Relaxed structures: RhNiP

Films of RhNiP with (100) faces were cut to different thicknesses. Each has the bulk's composition, and bare surfaces. The in-plane lattice was held at the bulk's, and all atoms relaxed.

RhNiP (P4/nmm), relaxed in BEEF-vdW (VASP):
{"group": "P4/nmm", "origin": 2, "cell": {"a": 3.517, "c": 5.918}, "sites": [["Ni", "2a", 0.25, 0.75, 0], ["P", "2c", 0.25, 0.25, 0.2482], ["Rh", "2c", 0.25, 0.25, 0.632]]}

The (100) surface of RhNiP (P4/nmm), 3.5 Å film, relaxed in r2SCAN (our DFT code):
6
Lattice="3.4913 0 0 0 5.8314 0 0 0 14.733" pbc="T T F"
Ni 1.746 0.11 6.436
P 0 1.44 6.745
Rh 0 3.729 6.67
P 1.746 4.392 7.988
Rh 1.746 2.103 8.063
Ni 0 5.721 8.297

The (100) surface of RhNiP (P4/nmm), 3.5 Å film, relaxed in PBEsol (our DFT code):
6
Lattice="3.4659 0 0 0 5.835 0 0 0 14.733" pbc="T T F"
Ni 1.733 0.088 6.442
P 0 1.447 6.711
Rh 0 3.738 6.685
Rh 1.733 2.097 8.048
P 1.733 4.388 8.022
Ni 0 5.747 8.291

The (100) surface of RhNiP (P4/nmm), 3.5 Å film, relaxed in BEEF-vdW (VASP):
6
Lattice="3.5165 0 0 0 5.9183 0 0 0 14.733" pbc="T T F"
Ni 1.758 0.104 6.41
P 0 1.467 6.731
Rh 0 3.784 6.656
P 1.758 4.451 8.002
Rh 1.758 2.134 8.077
Ni 0 5.814 8.323

The (100) surface of RhNiP (P4/nmm), 3.5 Å film, relaxed in r2SCAN+rVV10 (our DFT code):
6
Lattice="3.4796 0 0 0 5.8238 0 0 0 14.733" pbc="T T F"
Ni 1.74 0.103 6.436
P 0 1.439 6.732
Rh 0 3.728 6.671
P 1.74 4.385 8.001
Rh 1.74 2.096 8.062
Ni 0 5.721 8.297

The (100) surface of RhNiP (P4/nmm), 5.2 Å film, relaxed in r2SCAN (our DFT code):
9
Lattice="3.4913 0 0 0 5.8314 0 0 0 16.466" pbc="T T F"
Ni 1.746 0.066 6.496
P 0 1.422 6.511
Rh 0 3.684 6.762
Ni 0 0.027 8.233
Rh 1.746 2.061 8.233
P 1.746 4.364 8.233
Rh 0 3.684 9.704
Ni 1.746 0.066 9.97
P 0 1.422 9.955

The (100) surface of RhNiP (P4/nmm), 5.2 Å film, relaxed in PBEsol (our DFT code):
9
Lattice="3.4659 0 0 0 5.835 0 0 0 16.466" pbc="T T F"
Ni 1.733 0.059 6.497
P 0 1.43 6.52
Rh 0 3.687 6.779
Ni 0 0.028 8.233
Rh 1.733 2.057 8.233
P 1.733 4.369 8.233
Rh 0 3.687 9.687
P 0 1.43 9.946
Ni 1.733 0.059 9.969

The (100) surface of RhNiP (P4/nmm), 5.2 Å film, relaxed in BEEF-vdW (VASP):
9
Lattice="3.5165 0 0 0 5.9183 0 0 0 16.466" pbc="T T F"
Ni 1.758 0.064 6.455
P 0 1.452 6.501
Rh 0 3.736 6.742
Ni 0 0.023 8.233
Rh 1.758 2.092 8.233
P 1.758 4.428 8.233
Rh 0 3.736 9.724
Ni 1.758 0.064 10.011
P 0 1.452 9.965

The (100) surface of RhNiP (P4/nmm), 5.2 Å film, relaxed in r2SCAN+rVV10 (our DFT code):
9
Lattice="3.4796 0 0 0 5.8238 0 0 0 16.466" pbc="T T F"
Ni 1.74 0.063 6.496
P 0 1.421 6.509
Rh 0 3.681 6.761
Ni 0 0.028 8.233
Rh 1.74 2.057 8.233
P 1.74 4.359 8.233
Rh 0 3.681 9.704
Ni 1.74 0.063 9.97
P 0 1.421 9.957

The (100) surface of RhNiP (P4/nmm), 6.9 Å film, relaxed in r2SCAN (our DFT code):
12
Lattice="3.4913 0 0 0 5.8314 0 0 0 18.199" pbc="T T F"
Ni 1.746 0.171 6.459
P 0 1.526 6.582
Rh 0 3.795 6.703
P 1.746 4.441 8.08
Rh 1.746 2.149 8.2
Ni 0 0.09 8.273
Ni 1.746 5.742 9.926
Rh 0 3.682 9.999
P 0 1.39 10.119
Rh 1.746 2.036 11.496
P 1.746 4.306 11.617
Ni 0 5.66 11.74

The (100) surface of RhNiP (P4/nmm), 6.9 Å film, relaxed in PBEsol (our DFT code):
12
Lattice="3.4659 0 0 0 5.835 0 0 0 18.199" pbc="T T F"
Ni 1.733 0.154 6.475
P 0 1.519 6.585
Rh 0 3.78 6.73
P 1.733 4.43 8.109
Rh 1.733 2.136 8.225
Ni 0 0.082 8.27
Ni 1.733 5.753 9.929
Rh 0 3.699 9.974
P 0 1.406 10.09
Rh 1.733 2.055 11.469
P 1.733 4.316 11.614
Ni 0 5.681 11.724

The (100) surface of RhNiP (P4/nmm), 6.9 Å film, relaxed in BEEF-vdW (VASP):
12
Lattice="3.5165 0 0 0 5.9183 0 0 0 18.199" pbc="T T F"
Ni 1.758 0.163 6.413
P 0 1.549 6.557
Rh 0 3.837 6.683
P 1.758 4.498 8.084
Rh 1.758 2.173 8.206
Ni 0 0.083 8.257
Ni 1.758 5.835 9.942
Rh 0 3.746 9.993
P 0 1.42 10.115
Rh 1.758 2.082 11.516
P 1.758 4.37 11.642
Ni 0 5.755 11.786

The (100) surface of RhNiP (P4/nmm), 6.9 Å film, relaxed in r2SCAN+rVV10 (our DFT code):
12
Lattice="3.4796 0 0 0 5.8238 0 0 0 18.199" pbc="T T F"
Ni 1.74 0.162 6.465
P 0 1.517 6.579
Rh 0 3.783 6.709
P 1.74 4.429 8.093
Rh 1.74 2.139 8.213
Ni 0 0.085 8.272
Ni 1.74 5.739 9.927
Rh 0 3.685 9.986
P 0 1.395 10.106
Rh 1.74 2.041 11.49
P 1.74 4.307 11.62
Ni 0 5.662 11.734

The (100) surface of RhNiP (P4/nmm), 8.7 Å film, relaxed in r2SCAN (our DFT code):
15
Lattice="3.4913 0 0 0 5.8314 0 0 0 19.932" pbc="T T F"
Ni 1.746 0.107 6.473
P 0 1.446 6.54
Rh 0 3.703 6.719
P 1.746 4.376 8.126
Ni 0 0.009 8.24
Rh 1.746 2.093 8.248
P 0 1.414 9.966
Rh 0 3.669 9.966
Ni 1.746 5.74 9.966
Ni 0 0.009 11.692
Rh 1.746 2.093 11.684
P 1.746 4.376 11.806
Rh 0 3.703 13.213
P 0 1.446 13.392
Ni 1.746 0.107 13.459

The (100) surface of RhNiP (P4/nmm), 8.7 Å film, relaxed in PBEsol (our DFT code):
15
Lattice="3.4659 0 0 0 5.835 0 0 0 19.932" pbc="T T F"
Ni 1.733 0.097 6.489
P 0 1.453 6.556
Rh 0 3.704 6.75
P 1.733 4.376 8.149
Ni 0 0.012 8.249
Rh 1.733 2.09 8.261
P 0 1.422 9.966
Rh 0 3.675 9.966
Ni 1.733 5.747 9.966
Ni 0 0.012 11.683
Rh 1.733 2.09 11.671
P 1.733 4.376 11.783
Rh 0 3.704 13.182
Ni 1.733 0.097 13.442
P 0 1.453 13.376

The (100) surface of RhNiP (P4/nmm), 8.7 Å film, relaxed in BEEF-vdW (VASP):
15
Lattice="3.5165 0 0 0 5.9183 0 0 0 19.932" pbc="T T F"
Ni 1.758 0.103 6.417
P 0 1.476 6.515
Rh 0 3.753 6.689
P 1.758 4.439 8.116
Ni 0 0.008 8.219
Rh 1.758 2.124 8.24
P 0 1.441 9.966
Rh 0 3.725 9.966
Ni 1.758 5.829 9.966
Ni 0 0.008 11.713
Rh 1.758 2.124 11.692
P 1.758 4.439 11.816
Rh 0 3.753 13.243
P 0 1.476 13.417
Ni 1.758 0.103 13.515

The (100) surface of RhNiP (P4/nmm), 8.7 Å film, relaxed in r2SCAN+rVV10 (our DFT code):
15
Lattice="3.4796 0 0 0 5.8238 0 0 0 19.932" pbc="T T F"
Ni 1.74 0.102 6.479
P 0 1.443 6.541
Rh 0 3.698 6.726
P 1.74 4.37 8.136
Ni 0 0.01 8.243
Rh 1.74 2.089 8.258
P 0 1.415 9.966
Rh 0 3.669 9.966
Ni 1.74 5.734 9.966
Ni 0 0.01 11.689
Rh 1.74 2.089 11.674
P 1.74 4.37 11.796
Rh 0 3.698 13.206
P 0 1.443 13.391
Ni 1.74 0.102 13.453
